Relaxed structures: CrAl7

One point defect at a time was put into CrAl7: Al vacancy (next to 10 Al and 2 Cr); Cr vacancy; Al-on-Cr antisite. The perfect cell has 32 atoms. Its lattice was held, and the atoms relaxed.

CrAl7 (Fm-3m), spin-polarized, relaxed in r2SCAN (our DFT code):
{"group": "Fm-3m", "cell": {"a": 7.926}, "sites": [["Al", "4b", 0, 0, 0.5], ["Al", "24d", 0, 0.25, 0.25], ["Cr", "4a", 0, 0, 0]]}

CrAl7 (Fm-3m), spin-polarized, relaxed in mBEEF (VASP):
{"group": "Fm-3m", "cell": {"a": 7.916}, "sites": [["Al", "4b", 0, 0, 0.5], ["Al", "24d", 0, 0.25, 0.25], ["Cr", "4a", 0, 0, 0]]}

A neutral Al vacancy (next to 10 Al and 2 Cr) in CrAl7 (Fm-3m), 32-atom cell, spin-polarized, relaxed in r2SCAN (our DFT code):
{"group": "Cmmm", "cell": {"a": 11.209, "b": 11.209, "c": 7.926}, "sites": [["Al", "2b", 0, 0.5, 0], ["Al", "2c", 0, 0.5, 0.5], ["Al", "2d", 0, 0, 0.5], ["Al", "4e", 0.25, 0.25, 0], ["Al", "4f", 0.25, 0.25, 0.5], ["Al", "4g", 0.2446, 0, 0], ["Al", "4j", 0, 0.2507, 0.5], ["Al", "16r", 0.1218, 0.1243, 0.2458], ["Al", "16r", 0.1258, 0.3753, 0.2508], ["Cr", "4h", 0.2486, 0, 0.5], ["Cr", "4i", 0, 0.2547, 0]]}

A neutral Al vacancy (next to 10 Al and 2 Cr) in CrAl7 (Fm-3m), 32-atom cell, spin-polarized, relaxed in PBEsol (our DFT code):
{"group": "Cmmm", "cell": {"a": 11.168, "b": 11.168, "c": 7.897}, "sites": [["Al", "2b", 0, 0.5, 0], ["Al", "2c", 0, 0.5, 0.5], ["Al", "2d", 0, 0, 0.5], ["Al", "4e", 0.25, 0.25, 0], ["Al", "4f", 0.25, 0.25, 0.5], ["Al", "4g", 0.2449, 0, 0], ["Al", "4j", 0, 0.2504, 0.5], ["Al", "16r", 0.1213, 0.1245, 0.2439], ["Al", "16r", 0.1263, 0.3757, 0.2514], ["Cr", "4h", 0.2486, 0, 0.5], ["Cr", "4i", 0, 0.2586, 0]]}

A neutral Al vacancy (next to 10 Al and 2 Cr) in CrAl7 (Fm-3m), 32-atom cell, spin-polarized, relaxed in mBEEF (VASP):
{"group": "Cmmm", "cell": {"a": 11.196, "b": 11.196, "c": 7.916}, "sites": [["Al", "2b", 0, 0.5, 0], ["Al", "2c", 0, 0.5, 0.5], ["Al", "2d", 0, 0, 0.5], ["Al", "4e", 0.25, 0.25, 0], ["Al", "4f", 0.25, 0.25, 0.5], ["Al", "4g", 0.2389, 0, 0], ["Al", "4j", 0, 0.2524, 0.5], ["Al", "16r", 0.1211, 0.1239, 0.2453], ["Al", "16r", 0.126, 0.3757, 0.2501], ["Cr", "4h", 0.2476, 0, 0.5], ["Cr", "4i", 0, 0.255, 0]]}

A neutral Cr vacancy in CrAl7 (Fm-3m), 32-atom cell, spin-polarized, relaxed in r2SCAN (our DFT code):
{"group": "Pm-3m", "cell": {"a": 7.926}, "sites": [["Al", "1b", 0.5, 0.5, 0.5], ["Al", "3d", 0, 0, 0.5], ["Al", "12i", 0, 0.2503, 0.2503], ["Al", "12j", 0.251, 0.251, 0.5], ["Cr", "3c", 0, 0.5, 0.5]]}

A neutral Cr vacancy in CrAl7 (Fm-3m), 32-atom cell, spin-polarized, relaxed in PBEsol (our DFT code):
{"group": "Pm-3m", "cell": {"a": 7.897}, "sites": [["Al", "1b", 0.5, 0.5, 0.5], ["Al", "3d", 0, 0, 0.5], ["Al", "12i", 0, 0.2517, 0.2517], ["Al", "12j", 0.2515, 0.2515, 0.5], ["Cr", "3c", 0, 0.5, 0.5]]}

A neutral Cr vacancy in CrAl7 (Fm-3m), 32-atom cell, spin-polarized, relaxed in mBEEF (VASP):
{"group": "Pm-3m", "cell": {"a": 7.916}, "sites": [["Al", "1b", 0.5, 0.5, 0.5], ["Al", "3d", 0, 0, 0.5], ["Al", "12i", 0, 0.2485, 0.2485], ["Al", "12j", 0.2514, 0.2514, 0.5], ["Cr", "3c", 0, 0.5, 0.5]]}

A neutral Al-on-Cr antisite in CrAl7 (Fm-3m), 32-atom cell, spin-polarized, relaxed in r2SCAN (our DFT code):
{"group": "Pm-3m", "cell": {"a": 7.926}, "sites": [["Al", "1a", 0, 0, 0], ["Al", "1b", 0.5, 0.5, 0.5], ["Al", "3d", 0, 0, 0.5], ["Al", "12i", 0, 0.2527, 0.2527], ["Al", "12j", 0.2505, 0.2505, 0.5], ["Cr", "3c", 0, 0.5, 0.5]]}

A neutral Al-on-Cr antisite in CrAl7 (Fm-3m), 32-atom cell, spin-polarized, relaxed in PBEsol (our DFT code):
{"group": "Pm-3m", "cell": {"a": 7.897}, "sites": [["Al", "1a", 0, 0, 0], ["Al", "1b", 0.5, 0.5, 0.5], ["Al", "3d", 0, 0, 0.5], ["Al", "12i", 0, 0.2547, 0.2547], ["Al", "12j", 0.2515, 0.2515, 0.5], ["Cr", "3c", 0, 0.5, 0.5]]}

A neutral Al-on-Cr antisite in CrAl7 (Fm-3m), 32-atom cell, spin-polarized, relaxed in mBEEF (VASP):
{"group": "Pm-3m", "cell": {"a": 7.916}, "sites": [["Al", "1a", 0, 0, 0], ["Al", "1b", 0.5, 0.5, 0.5], ["Al", "3d", 0, 0, 0.5], ["Al", "12i", 0, 0.2529, 0.2529], ["Al", "12j", 0.2507, 0.2507, 0.5], ["Cr", "3c", 0, 0.5, 0.5]]}
